Relaxed structures: PdSe

In PdSe, a fraction x of the Pd atoms was replaced by Ni. Every composition used one cell of 16 atoms with 8 of these sites, and the atoms and the lattice relaxed.

Ni3Pd5Se8 (C2/m), relaxed in PBEsol (VASP):
{"group": "C2/m", "cell": {"a": 13.496, "b": 7.329, "c": 5.467, "beta": 93.91}, "sites": [["Ni", "2d", 0, 0.5, 0.5], ["Ni", "4e", 0.25, 0.25, 0], ["Pd", "2a", 0, 0, 0], ["Pd", "2b", 0, 0.5, 0], ["Pd", "2c", 0, 0, 0.5], ["Pd", "4f", 0.25, 0.25, 0.5], ["Se", "4i", 0.1723, 0.5, 0.2175], ["Se", "4i", 0.1726, 0, 0.2067], ["Se", "8j", 0.0858, 0.2597, 0.7308]]}

NiPdSe2 (Pnnm), relaxed in r2SCAN (VASP):
{"group": "Pnnm", "cell": {"a": 5.578, "b": 6.901, "c": 3.553}, "sites": [["Ni", "2a", 0, 0, 0], ["Pd", "2d", 0, 0.5, 0.5], ["Se", "4g", 0.2077, 0.8399, 0.5]]}

Ni7PdSe8 (P-3m1), relaxed in PBEsol (VASP):
{"group": "P-3m1", "cell": {"a": 7.354, "c": 5.18}, "sites": [["Ni", "1a", 0, 0, 0], ["Ni", "3e", 0, 0.5, 0], ["Ni", "3f", 0, 0.5, 0.5], ["Pd", "1b", 0, 0, 0.5], ["Se", "2d", "1/3", "2/3", 0.2596], ["Se", "6i", 0.1713, 0.3427, 0.7615]]}

NiSe (P63/mmc), relaxed in r2SCAN (VASP):
{"group": "P6_3/mmc", "cell": {"a": 3.652, "c": 5.259}, "sites": [["Ni", "2a", 0, 0, 0], ["Se", "2c", "1/3", "2/3", 0.25]]}
